KDyTe2 (R-3m)

This crystal was built from KGdTe2 (R-3m) by replacing Gd by Dy.

We optimised the atoms and lattice with plane-wave PBEsol in our DFT code, keeping the symmetry. For comparison we relaxed it with the machine-learned potential MACE-MPA-0 and r2SCAN (our DFT code).

Computing times, on virtual CPUs of a shared AMD EPYC server
Method | k-points | One run
PBEsol (our DFT code) | 9×9×9 | 2.5 min on 1 CPU
r2SCAN (our DFT code) | 9×9×9 | 2.6 min on 2 CPUs
MACE-MPA-0 | n/a | under 1 s on 1 CPU
One run is the wall time to compute the 4-atom cell from scratch, at fixed geometry with those k-points, plus any analysis of its bands, orbitals and charges, which differs between methods.

PBEsol: Without U the 4f levels lie too near the Fermi level. r2SCAN: Without U the 4f levels lie too near the Fermi level. The density of states is a broadened average over interpolated bands, and can be 20% or more from the value at the Fermi level itself. Bulk KDyTe2 was computed with parallel spins. At its relaxed geometry under PBEsol, the lower of two antiparallel starts ends within 15 meV per magnetic atom, so the true order is left open.

Property | PBEsol | MACE-MPA-0 | r2SCAN
Formation energy (eV/atom) | −1.358 | −1.430 | −1.607
Spin moment per atom (μB) | 1.23 | n/a | 1.23
Volume per atom (Å³) | 34.41 | 36.19 | 35.91
Bulk modulus (GPa) | 28 | 29 | n/a
Density of states at E_F (states/eV per atom) | 1.67 | n/a | 1.18
Shear modulus (GPa) | 16 | 17 | n/a

It has no band gap in PBEsol, and the states at the Fermi level are mainly Dy f. All-electron LDA in the program FLEUR disagrees on the density of states at E_F, giving 4.25 states/eV per atom. The hybrid HSE06 in the program VASP has no result, as it failed a test of convergence.

At 0 K, PBEsol finds no imaginary vibration at the zone centre.

The crystal is trigonal (R-3m). Its primitive cell in extended XYZ format, in Å:
4
Lattice="0 0 -4.4176 -3.8258 0 -2.2088 1.2753 8.1448 2.2088" pbc="T T T"
K 0 0 0
Te 0 5.785 0
Te -2.551 2.36 -4.418
Dy -1.275 4.072 -2.209